Relaxed structures: Ti4C3N

A uniaxial stress strained Ti4C3N along [001]. Positive strain is tensile. The atoms and the rest of the lattice relaxed, so that the only stress is the imposed one.

Ti4C3N (Pm-3m), -1.5% uniaxial strain along [001], relaxed in PBEsol:
{"group": "P4/mmm", "cell": {"a": 4.281, "c": 4.205}, "sites": [["C", "1a", 0, 0, 0], ["C", "2e", 0, 0.5, 0.5], ["N", "1c", 0.5, 0.5, 0], ["Ti", "1b", 0, 0, 0.5], ["Ti", "1d", 0.5, 0.5, 0.5], ["Ti", "2f", 0, 0.5, 0]]}

Ti4C3N (Pm-3m), +1.5% uniaxial strain along [001], relaxed in PBEsol:
{"group": "P4/mmm", "cell": {"a": 4.258, "c": 4.333}, "sites": [["C", "1a", 0, 0, 0], ["C", "2e", 0, 0.5, 0.5], ["N", "1c", 0.5, 0.5, 0], ["Ti", "1b", 0, 0, 0.5], ["Ti", "1d", 0.5, 0.5, 0.5], ["Ti", "2f", 0, 0.5, 0]]}

Ti4C3N (Pm-3m), +3% uniaxial strain along [001], relaxed in PBEsol:
{"group": "P4/mmm", "cell": {"a": 4.247, "c": 4.397}, "sites": [["C", "1a", 0, 0, 0], ["C", "2e", 0, 0.5, 0.5], ["N", "1c", 0.5, 0.5, 0], ["Ti", "1b", 0, 0, 0.5], ["Ti", "1d", 0.5, 0.5, 0.5], ["Ti", "2f", 0, 0.5, 0]]}

Ti4C3N (Pm-3m), +3% uniaxial strain along [001], other dimensions held, relaxed in PBEsol:
{"group": "P4/mmm", "cell": {"a": 4.269, "c": 4.397}, "sites": [["C", "1a", 0, 0, 0], ["C", "2e", 0, 0.5, 0.5], ["N", "1c", 0.5, 0.5, 0], ["Ti", "1b", 0, 0, 0.5], ["Ti", "1d", 0.5, 0.5, 0.5], ["Ti", "2f", 0, 0.5, 0]]}
